Crystal record: CeNiO3 (R-3c)

This crystal was built from LaNiO3 (R-3c) by replacing La by Ce.

Method
Structure relaxed by PBEsol in the program VASP. Relaxed separately: the machine-learned potential PET-OMat-S and r2SCAN (VASP).

Computing times, on virtual CPUs of a shared AMD EPYC server
Method | k-points | One run
PBEsol (VASP) | 8×8×8 | not given
MS1 (VASP) | 8×8×8 | not given
r2SCAN (VASP) | 8×8×8 | not given
HSE06 (our DFT code) | 8×8×8 | 6.8 min on 8 CPUs
PET-OMat-S | n/a | under 1 s on 1 CPU
One run is the wall time to compute the 10-atom cell from scratch, at fixed geometry with those k-points, plus any analysis of its bands, orbitals and charges, which differs between methods.

A machine-learned potential finds that this structure, once disturbed, distorts and gains at least 79 meV per atom. The properties listed below are for a state without spin. A further run found that under PBEsol a magnetic state lies lower, so the missing moment comes from the set-up and isn't that functional's prediction. Bulk CeNiO3 was computed without spin, since parallel spins gain little or nothing in it. At its relaxed geometry under PBEsol, an antiparallel start keeps its moments and ends about 90 meV per magnetic atom lower, so the moment, gap and stability given are not the ground state's. PBEsol: Without U the 4f levels lie too near the Fermi level. r2SCAN: Without U the 4f levels lie too near the Fermi level.

Structure
The crystal is trigonal (R-3c). Its primitive cell in fractional coordinates:
a, b, c = 5.232, 5.232, 5.232 Å; α, β, γ = 62.76°, 62.76°, 62.76°
O 0.6621 0.8379 0.25
O 0.3379 0.1621 0.75
O 0.25 0.6621 0.8379
O 0.75 0.3379 0.1621
O 0.8379 0.25 0.6621
O 0.1621 0.75 0.3379
Ni 0 0 0
Ni 0.5 0.5 0.5
Ce 0.25 0.25 0.25
Ce 0.75 0.75 0.75

Ce has 3 O at 2.25 Å; Ni has 6 O at 1.95 Å.

Properties
Property | PBEsol | PET-OMat-S | r2SCAN
Formation energy (eV/atom) | −2.299 | n/a | −2.488
Volume per atom (Å³) | 10.75 | 11.89 | 10.96
Highest TO phonon at Γ (cm⁻¹) | n/a | 558 | n/a

It has no band gap in PBEsol. It has none in HSE06 either.

Stability
At 0 K, PBEsol in our DFT code finds a vibration that is very soft or unstable.